Cubic Cr6Co7Ga16 from first principles

The starting structure is that of Ti6Co7Ga16 (Fm-3m), with Ti replaced by Cr.

VASP relaxed the atoms and the lattice in PBE, with PBE PAW potentials (Cr_pv, Co, Ga_d), a 520 eV cutoff, Gaussian smearing of 0.1 eV and 4×4×4 k-points along the computed cell's own vectors. The spins are collinear and spin–orbit coupling is left out, so no moment has an orbital part. An atom's moment is the part within a sphere round it, so the atoms' moments needn't add up to the cell's. In a test, such moments on V to Ni lay typically 0.2 to 0.4 μB from measured ordered moments. In a test, a search of spin orders like the one below ended with antiparallel spins for three in four known antiferromagnets, and with parallel ones for seven in eight ferromagnets.

Computing times, on virtual CPUs of a shared server
Method | k-points | Work | Runs | Total CPU time
PBE (VASP) | 4×4×4 | 1 cell of 29 atoms, relaxed | 6 | 11 h
A total includes any relaxation, mostly from another method's geometry, and further runs for band edges, spin states, other properties or references, whose cells and meshes can differ.

The atoms moved far, or the cell changed much in shape, as it relaxed. So its bonds may not be those of the starting structure. The PBE formation energy is against the pure elements, each relaxed by the same method, and has no fitted corrections. In a test on known compounds, such values lay typically 0.05 eV per atom from measured enthalpies, and over 0.18 in one case of ten. It doesn't show whether the crystal is stable against other compounds.

Property | Method and value
Net spin moment of the 29-atom cell | PBE gives 16.87 μB
Formation energy | PBE gives −0.130 eV/atom
Volume | PBE gives 13.80 Å³ per atom

In PBE the state given has parallel spins, and no gap or one of under 0.1 eV. Its spins started with sizes of 3 μB on Cr and 2.5 μB on Co. The crystal was first relaxed from a start with parallel spins, and two other patterns of signs were then tried at that geometry. The first state is the one given. The nearest other had antiparallel spins that don't cancel, with a net moment of 12.19 μB for this cell, and lay 53 meV per atom of Co or Cr above it. An order that wasn't tried may lie lower. The relaxation kept the symmetry of the atoms and their starting spins. Any distortions of under 0.02 Å were then averaged out.

The crystal is cubic (Fm-3m). Its 29-atom cell in JSON:
{"lattice_angstrom": [[0.0, 5.8491, 5.8491], [5.8491, 0.0, 5.8491], [5.8491, 5.8491, 0.0]], "species": ["Cr", "Cr", "Cr", "Cr", "Cr", "Cr", "Co", "Co", "Co", "Co", "Co", "Co", "Co", "Ga", "Ga", "Ga", "Ga", "Ga", "Ga", "Ga", "Ga", "Ga", "Ga", "Ga", "Ga", "Ga", "Ga", "Ga", "Ga"], "fractional": [[0.7652, 0.7652, 0.2348], [0.2348, 0.7652, 0.2348], [0.7652, 0.2348, 0.2348], [0.2348, 0.2348, 0.7652], [0.7652, 0.2348, 0.7652], [0.2348, 0.7652, 0.7652], [0.0, 0.0, 0.0], [0.0, 0.0, 0.5], [0.5, 0.0, 0.5], [0.0, 0.5, 0.5], [0.5, 0.5, 0.0], [0.0, 0.5, 0.0], [0.5, 0.0, 0.0], [0.8621, 0.8621, 0.4138], [0.8621, 0.4138, 0.8621], [0.4138, 0.8621, 0.8621], [0.8621, 0.8621, 0.8621], [0.1379, 0.1379, 0.5862], [0.1379, 0.5862, 0.1379], [0.5862, 0.1379, 0.1379], [0.1379, 0.1379, 0.1379], [0.6256, 0.6256, 0.1233], [0.6256, 0.1233, 0.6256], [0.1233, 0.6256, 0.6256], [0.6256, 0.6256, 0.6256], [0.3744, 0.3744, 0.8767], [0.3744, 0.8767, 0.3744], [0.8767, 0.3744, 0.3744], [0.3744, 0.3744, 0.3744]]}

Spin moments in μB, in the same order of atoms:
PBE: 2.58 2.58 2.58 2.58 2.58 2.58 1.39 0.01 0.01 0.01 0.01 0.01 0.01 −0.05 −0.05 −0.05 −0.05 −0.05 −0.05 −0.05 −0.05 −0.04 −0.04 −0.04 −0.04 −0.04 −0.04 −0.04 −0.04